Relaxed structures: Ba2GaBi5

In Ba2GaBi5, one Bi atom in 20 (12-fold site) was replaced by Sn, Sb or Pb. All runs used one cell of 32 atoms, in which the atoms and the lattice relaxed.

Sn substituting for Bi (12-fold site) in Ba2GaBi5 (I4mm), 1 in 20, relaxed in PBEsol:
{"group": "I4mm", "cell": {"a": 9.848, "c": 21.32}, "sites": [["Ba", "8c", 0.2471, 0.2471, 0.7483], ["Ba", "8c", 0.2483, 0.2483, 0.997], ["Bi", "2a", 0, 0, 0.2375], ["Bi", "4b", 0, 0.5, 0.0165], ["Bi", "8d", 0, 0.2447, 0.6206], ["Bi", "8d", 0, 0.2466, 0.3722], ["Bi", "8d", 0, 0.2495, 0.1242], ["Bi", "8d", 0, 0.2646, 0.8747], ["Ga", "2a", 0, 0, 0.0359], ["Ga", "2a", 0, 0, 0.5298], ["Ga", "4b", 0, 0.5, 0.283], ["Sn", "2a", 0, 0, 0.7931]]}

Sb substituting for Bi (12-fold site) in Ba2GaBi5 (I4mm), 1 in 20, relaxed in PBEsol:
{"group": "I4mm", "cell": {"a": 9.824, "c": 21.461}, "sites": [["Ba", "8c", 0.2449, 0.2449, 0.748], ["Ba", "8c", 0.2479, 0.2479, 0.9977], ["Bi", "2a", 0, 0, 0.2378], ["Bi", "4b", 0, 0.5, 0.014], ["Bi", "8d", 0, 0.2443, 0.6202], ["Bi", "8d", 0, 0.247, 0.3722], ["Bi", "8d", 0, 0.2496, 0.1247], ["Bi", "8d", 0, 0.2698, 0.8753], ["Ga", "2a", 0, 0, 0.0366], ["Ga", "2a", 0, 0, 0.5295], ["Ga", "4b", 0, 0.5, 0.2813], ["Sb", "2a", 0, 0, 0.7969]]}

Pb substituting for Bi (12-fold site) in Ba2GaBi5 (I4mm), 1 in 20, relaxed in PBEsol:
{"group": "I4mm", "cell": {"a": 9.865, "c": 21.183}, "sites": [["Ba", "8c", 0.2484, 0.2484, 0.998], ["Ba", "8c", 0.249, 0.249, 0.2487], ["Bi", "2a", 0, 0, 0.2384], ["Bi", "4b", 0, 0.5, 0.0135], ["Bi", "8d", 0, 0.2438, 0.6226], ["Bi", "8d", 0, 0.2491, 0.3737], ["Bi", "8d", 0, 0.2513, 0.1238], ["Bi", "8d", 0, 0.26, 0.8743], ["Ga", "2a", 0, 0, 0.0361], ["Ga", "2a", 0, 0, 0.5315], ["Ga", "4b", 0, 0.5, 0.2836], ["Pb", "2a", 0, 0, 0.779]]}
